Relaxed structures: Nb11W5

One point defect at a time was put into Nb11W5: Nb vacancy (next to 3 Nb and 5 W); W vacancy (site 2 of 3); C interstitial. The perfect cell has 32 atoms. Its lattice was held, and the atoms relaxed.

Nb11W5 (Pm-3m), relaxed in r2SCAN:
{"group": "Pm-3m", "cell": {"a": 6.504}, "sites": [["Nb", "3c", 0, 0.5, 0.5], ["Nb", "8g", 0.2484, 0.2484, 0.2484], ["W", "1a", 0, 0, 0], ["W", "1b", 0.5, 0.5, 0.5], ["W", "3d", 0, 0, 0.5]]}

Nb11W5 (Pm-3m), relaxed in PBEsol:
{"group": "Pm-3m", "cell": {"a": 6.454}, "sites": [["Nb", "3c", 0, 0.5, 0.5], ["Nb", "8g", 0.2486, 0.2486, 0.2486], ["W", "1a", 0, 0, 0], ["W", "1b", 0.5, 0.5, 0.5], ["W", "3d", 0, 0, 0.5]]}

A neutral Nb vacancy (next to 3 Nb and 5 W) in Nb11W5 (Pm-3m), 32-atom cell, relaxed in r2SCAN:
{"group": "R3m", "cell": {"a": 9.198, "c": 22.531}, "sites": [["Nb", "3a", 0, 0, 0.3757], ["Nb", "3a", 0, 0, 0.6252], ["Nb", "3a", 0, 0, 0.8747], ["Nb", "9b", 0.0009, 0.5004, 0.1257], ["Nb", "9b", 0.0045, 0.5023, 0.6246], ["Nb", "9b", 0.0052, 0.5026, 0.0009], ["Nb", "9b", 0.1683, 0.3366, 0.708], ["Nb", "9b", 0.1692, 0.3383, 0.2089], ["Nb", "9b", 0.1775, 0.355, 0.8312], ["W", "3a", 0, 0, 0.0028], ["W", "3a", 0, 0, 0.2489], ["W", "3a", 0, 0, 0.4992], ["W", "3a", 0, 0, 0.7523], ["W", "9b", 0.0033, 0.5016, 0.7502], ["W", "9b", 0.1683, 0.3366, 0.5828]]}

A neutral Nb vacancy (next to 3 Nb and 5 W) in Nb11W5 (Pm-3m), 32-atom cell, relaxed in PBEsol:
{"group": "R3m", "cell": {"a": 9.127, "c": 22.356}, "sites": [["Nb", "3a", 0, 0, 0.3757], ["Nb", "3a", 0, 0, 0.625], ["Nb", "3a", 0, 0, 0.875], ["Nb", "9b", 0.0005, 0.5003, 0.1255], ["Nb", "9b", 0.0036, 0.5018, 0.6248], ["Nb", "9b", 0.0044, 0.5022, 0.0008], ["Nb", "9b", 0.168, 0.3361, 0.708], ["Nb", "9b", 0.1686, 0.3372, 0.2087], ["Nb", "9b", 0.1762, 0.3524, 0.8314], ["W", "3a", 0, 0, 0.0029], ["W", "3a", 0, 0, 0.249], ["W", "3a", 0, 0, 0.4992], ["W", "3a", 0, 0, 0.752], ["W", "9b", 0.0031, 0.5015, 0.7502], ["W", "9b", 0.1682, 0.3363, 0.5828]]}

A neutral W vacancy (site 2 of 3) in Nb11W5 (Pm-3m), 32-atom cell, relaxed in r2SCAN:
{"group": "Fm-3m", "cell": {"a": 13.008}, "sites": [["Nb", "24e", 0, 0, 0.2532], ["Nb", "32f", 0.1241, 0.1241, 0.1241], ["Nb", "32f", 0.1269, 0.1269, 0.3731], ["W", "4b", 0, 0, 0.5], ["W", "8c", 0.25, 0.25, 0.25], ["W", "24d", 0, 0.25, 0.25]]}

A neutral W vacancy (site 2 of 3) in Nb11W5 (Pm-3m), 32-atom cell, relaxed in PBEsol:
{"group": "Fm-3m", "cell": {"a": 12.908}, "sites": [["Nb", "24e", 0, 0, 0.2528], ["Nb", "32f", 0.1239, 0.1239, 0.1239], ["Nb", "32f", 0.1268, 0.1268, 0.3732], ["W", "4b", 0, 0, 0.5], ["W", "8c", 0.25, 0.25, 0.25], ["W", "24d", 0, 0.25, 0.25]]}

A neutral C interstitial in Nb11W5 (Pm-3m), 32-atom cell, relaxed in r2SCAN:
{"group": "I4mm", "cell": {"a": 9.198, "c": 13.008}, "sites": [["C", "2a", 0, 0, 0.3782], ["Nb", "4b", 0, 0.5, 0.0049], ["Nb", "8c", 0.249, 0.249, 0.254], ["Nb", "8d", 0, 0.244, 0.3804], ["Nb", "8d", 0, 0.2514, 0.8799], ["Nb", "8d", 0, 0.2525, 0.1241], ["Nb", "8d", 0, 0.2533, 0.6327], ["W", "2a", 0, 0, 0.2275], ["W", "2a", 0, 0, 0.5291], ["W", "2a", 0, 0, 0.7585], ["W", "2a", 0, 0, 0.9989], ["W", "4b", 0, 0.5, 0.2547], ["W", "8c", 0.2491, 0.2491, 0.5044]]}

A neutral C interstitial in Nb11W5 (Pm-3m), 32-atom cell, relaxed in PBEsol:
{"group": "I4mm", "cell": {"a": 9.127, "c": 12.908}, "sites": [["C", "2a", 0, 0, 0.3783], ["Nb", "4b", 0, 0.5, 0.0046], ["Nb", "8c", 0.249, 0.249, 0.254], ["Nb", "8d", 0, 0.2438, 0.3803], ["Nb", "8d", 0, 0.2518, 0.8797], ["Nb", "8d", 0, 0.253, 0.1242], ["Nb", "8d", 0, 0.2535, 0.6328], ["W", "2a", 0, 0, 0.227], ["W", "2a", 0, 0, 0.5297], ["W", "2a", 0, 0, 0.7587], ["W", "2a", 0, 0, 0.9989], ["W", "4b", 0, 0.5, 0.2547], ["W", "8c", 0.2491, 0.2491, 0.5045]]}
